Relaxed structures: BaTiO3

Shear strain was applied to BaTiO3 between [001] and [110]. The strain is the decrease of the right angle between them, in hundredths of a radian. Only the atoms relaxed in the strained cells.

BaTiO3 (Pm-3m), +1.2% shear strain between [001] and [110], relaxed in PBE (VASP):
{"group": "C2/m", "cell": {"a": 5.687, "b": 5.687, "c": 4.022, "beta": 90.69}, "sites": [["Ba", "2d", 0, 0.5, 0.5], ["O", "2c", 0, 0, 0.5], ["O", "4e", 0.25, 0.25, 0], ["Ti", "2a", 0, 0, 0]]}

BaTiO3 (Pm-3m), +1.2% shear strain between [001] and [110], relaxed in PBEsol (GPAW):
{"group": "C2/m", "cell": {"a": 5.633, "b": 5.633, "c": 3.983, "beta": 90.69}, "sites": [["Ba", "2d", 0, 0.5, 0.5], ["O", "2c", 0, 0, 0.5], ["O", "4e", 0.25, 0.25, 0], ["Ti", "2a", 0, 0, 0]]}

BaTiO3 (Pm-3m), +2.4% shear strain between [001] and [110], relaxed in PBE (VASP):
{"group": "C2/m", "cell": {"a": 5.688, "b": 5.687, "c": 4.022, "beta": 91.38}, "sites": [["Ba", "2d", 0, 0.5, 0.5], ["O", "2c", 0, 0, 0.5], ["O", "4e", 0.25, 0.25, 0], ["Ti", "2a", 0, 0, 0]]}

BaTiO3 (Pm-3m), +2.4% shear strain between [001] and [110], relaxed in PBEsol (GPAW):
{"group": "C2/m", "cell": {"a": 5.633, "b": 5.633, "c": 3.983, "beta": 91.38}, "sites": [["Ba", "2d", 0, 0.5, 0.5], ["O", "2c", 0, 0, 0.5], ["O", "4e", 0.25, 0.25, 0], ["Ti", "2a", 0, 0, 0]]}

BaTiO3 (Pm-3m), +3.6% shear strain between [001] and [110], relaxed in PBE (VASP):
{"group": "C2/m", "cell": {"a": 5.688, "b": 5.687, "c": 4.022, "beta": 92.06}, "sites": [["Ba", "2d", 0, 0.5, 0.5], ["O", "2c", 0, 0, 0.5], ["O", "4e", 0.25, 0.25, 0], ["Ti", "2a", 0, 0, 0]]}

BaTiO3 (Pm-3m), +3.6% shear strain between [001] and [110], relaxed in PBEsol (GPAW):
{"group": "C2/m", "cell": {"a": 5.634, "b": 5.633, "c": 3.984, "beta": 92.06}, "sites": [["Ba", "2d", 0, 0.5, 0.5], ["O", "2c", 0, 0, 0.5], ["O", "4e", 0.25, 0.25, 0], ["Ti", "2a", 0, 0, 0]]}
